Crystal record: LaMo2B2 (I4/mmm)

This crystal was modelled from LaCo2B2 (I4/mmm) by replacing Co by Mo.

The DFT code relaxed the cell in PBEsol, with the DFT code's soft PAW datasets, plane waves to 420 eV, Gaussian smearing of 0.1 eV. A copy was also relaxed with the machine-learned potential PET-OMat-S.

Computing times, on virtual CPUs of a shared Intel Xeon (Granite Rapids) server
Method | k-points | One run
PBEsol | 10×10×10 | 27 s on 1 CPU
r2SCAN+rVV10 | 10×10×10 | 68 s on 1 CPU
PET-OMat-S | n/a | under 1 s on 1 CPU
One run is the wall time to compute the 5-atom cell from scratch, at fixed geometry with those k-points, plus any analysis of its bands, orbitals and charges, which differs between methods.

PBEsol: This metal's shear constants change too much with the k-mesh or smearing to give. The plasma energy is the unscreened one, from the bands' slopes on the Fermi surface, which was sampled on a fine grid of its own, and not on the k-mesh. It is not the plasmon's energy, which is shifted by transitions between bands. Among metals that have been measured, Drude fits to optical data mostly come within 10% of such values for simple and noble metals. They are up to about 40% lower for transition metals and their compounds, and lower still for strongly correlated ones. The mean over directions is a root mean square, and can be far from the value in any one direction: here the values in the basal plane and along c differ by a factor of up to 2.7. The product ρλ of resistivity and mean free path follows from the Fermi surface alone, which was sampled on a fine grid of its own, and not on the k-mesh. It assumes one mean free path λ for all electrons, and gives neither ρ nor λ by itself. The smaller it is, the less resistivity a thin film's or wire's surfaces add. As a guide to real films it is rough: among metals that have been measured, fits to resistivity against thickness match it for some, and are larger for most, at times tenfold. The mean over directions is a harmonic one, and can be far from the value in any one direction: here the values in the basal plane and along c differ by a factor of up to 4.0.

Tetragonal, I4/mmm (No. 139), with a = 3.692 Å, c = 11.117 Å
B 4e (0, 0, 0.3802)
Mo 4d (0, 1/2, 1/4)
La 2a (0, 0, 0)

Formation energy (eV/atom): PBEsol gives −0.101, PET-OMat-S gives −0.101
Volume per atom (Å³): PBEsol gives 15.15, PET-OMat-S gives 15.99
Drude plasma energy (mean over directions), in eV: PBEsol gives 4.11
Resistivity times mean free path, ρλ (mean over directions), in 10⁻¹⁶ Ω m²: PBEsol gives 19.6

It has no band gap in PBEsol.

At 0 K, PBEsol finds an imaginary vibration in a supercell of 135 atoms, which may only come from too few k-points.